Relaxed structures: Pt4Pd4Bi

Films of Pt4Pd4Bi with (100) faces were cut to different thicknesses. Each has the bulk's composition, and bare surfaces. Indices refer to the conventional cell of the ordered crystal (I4/mmm). The in-plane lattice was held at the bulk's, and all atoms relaxed.

The (100) surface of Pt4Pd4Bi (I4/mmm), 4.2 Å film, relaxed in r2SCAN:
9
Lattice="8.519 0 0 0 3.9658 0 0 0 15.8719" pbc="T T F"
Pt 0 0 6.638
Pd 2.749 0 6.571
Pd 5.77 0 6.571
Pt 1.351 1.983 7.936
Bi 4.26 1.983 7.936
Pt 7.168 1.983 7.936
Pt 0 0 9.233
Pd 2.749 0 9.301
Pd 5.77 0 9.301

The (100) surface of Pt4Pd4Bi (I4/mmm), 4.2 Å film, relaxed in PBEsol:
9
Lattice="8.4627 0 0 0 3.9365 0 0 0 15.8719" pbc="T T F"
Pt 0 0 6.634
Pd 2.72 0 6.584
Pd 5.743 0 6.584
Pt 1.337 1.968 7.936
Bi 4.231 1.968 7.936
Pt 7.126 1.968 7.936
Pt 0 0 9.238
Pd 2.72 0 9.288
Pd 5.743 0 9.288

The (100) surface of Pt4Pd4Bi (I4/mmm), 12.7 Å film, relaxed in r2SCAN:
27
Lattice="8.519 0 0 0 3.9658 0 0 0 24.3343" pbc="T T F"
Pd 2.73 0 6.585
Pd 5.789 0 6.585
Pt 0 0 6.74
Bi 4.26 1.983 7.795
Pt 1.364 1.983 7.946
Pt 7.155 1.983 7.946
Pt 0 0 9.404
Pd 2.827 0 9.357
Pd 5.692 0 9.357
Pd 1.469 1.983 10.755
Pt 4.26 1.983 10.751
Pd 7.05 1.983 10.755
Bi 0 0 12.167
Pt 2.891 0 12.167
Pt 5.628 0 12.167
Pd 1.469 1.983 13.579
Pt 4.26 1.983 13.583
Pd 7.05 1.983 13.579
Pt 0 0 14.93
Pd 2.827 0 14.977
Pd 5.692 0 14.977
Pt 1.364 1.983 16.388
Pt 7.155 1.983 16.388
Bi 4.26 1.983 16.539
Pt 0 0 17.595
Pd 2.73 0 17.75
Pd 5.789 0 17.75

The (100) surface of Pt4Pd4Bi (I4/mmm), 12.7 Å film, relaxed in PBEsol:
27
Lattice="8.4627 0 0 0 3.9365 0 0 0 24.3343" pbc="T T F"
Pd 2.697 0 6.625
Pd 5.766 0 6.625
Pt 0 0 6.754
Bi 4.231 1.968 7.801
Pt 1.353 1.968 7.98
Pt 7.11 1.968 7.98
Pt 0 0 9.413
Pd 2.81 0 9.38
Pd 5.653 0 9.38
Pd 1.46 1.968 10.76
Pt 4.231 1.968 10.758
Pd 7.002 1.968 10.76
Bi 0 0 12.167
Pt 2.872 0 12.167
Pt 5.591 0 12.167
Pd 1.46 1.968 13.574
Pt 4.231 1.968 13.576
Pd 7.002 1.968 13.574
Pt 0 0 14.921
Pd 2.81 0 14.955
Pd 5.653 0 14.955
Pt 1.353 1.968 16.354
Pt 7.11 1.968 16.354
Bi 4.231 1.968 16.533
Pt 0 0 17.58
Pd 2.697 0 17.709
Pd 5.766 0 17.709

The (100) surface of Pt4Pd4Bi (I4/mmm), 16.9 Å film, relaxed in r2SCAN:
36
Lattice="8.519 0 0 0 3.9658 0 0 0 28.5655" pbc="T T F"
Pd 2.716 0 6.547
Pd 5.803 0 6.547
Pt 0 0 6.742
Bi 4.26 1.983 7.727
Pt 1.358 1.983 7.956
Pt 7.161 1.983 7.956
Pd 2.808 0 9.309
Pd 5.711 0 9.309
Pt 0 0 9.441
Pt 4.26 1.983 10.638
Pd 1.466 1.983 10.776
Pd 7.053 1.983 10.776
Pt 2.883 0 12.102
Pt 5.636 0 12.102
Bi 0 0 12.235
Pt 4.26 1.983 13.431
Pd 1.432 1.983 13.643
Pd 7.087 1.983 13.643
Pd 2.828 0 14.923
Pd 5.691 0 14.923
Pt 0 0 15.134
Bi 4.26 1.983 16.33
Pt 1.376 1.983 16.464
Pt 7.143 1.983 16.464
Pd 2.793 0 17.789
Pd 5.726 0 17.789
Pt 0 0 17.928
Pt 4.26 1.983 19.124
Pd 1.452 1.983 19.257
Pd 7.067 1.983 19.257
Pt 2.901 0 20.609
Pt 5.618 0 20.609
Bi 0 0 20.838
Pt 4.26 1.983 21.823
Pd 1.544 1.983 22.019
Pd 6.975 1.983 22.019

The (100) surface of Pt4Pd4Bi (I4/mmm), 16.9 Å film, relaxed in PBEsol:
36
Lattice="8.4627 0 0 0 3.9365 0 0 0 28.5655" pbc="T T F"
Pd 2.684 0 6.608
Pd 5.779 0 6.608
Pt 0 0 6.773
Bi 4.231 1.968 7.757
Pt 1.349 1.968 8.004
Pt 7.114 1.968 8.004
Pd 2.796 0 9.353
Pd 5.667 0 9.353
Pt 0 0 9.458
Pt 4.231 1.968 10.677
Pd 1.457 1.968 10.792
Pd 7.006 1.968 10.792
Pt 2.863 0 12.123
Pt 5.6 0 12.123
Bi 0 0 12.243
Pt 4.231 1.968 13.454
Pd 1.428 1.968 13.642
Pd 7.035 1.968 13.642
Pd 2.803 0 14.923
Pd 5.659 0 14.923
Pt 0 0 15.112
Bi 4.231 1.968 16.323
Pt 1.368 1.968 16.443
Pt 7.094 1.968 16.443
Pd 2.775 0 17.773
Pd 5.688 0 17.773
Pt 0 0 17.888
Pt 4.231 1.968 19.108
Pd 1.436 1.968 19.213
Pd 7.027 1.968 19.213
Pt 2.882 0 20.561
Pt 5.58 0 20.561
Bi 0 0 20.809
Pt 4.231 1.968 21.793
Pd 1.547 1.968 21.958
Pd 6.915 1.968 21.958
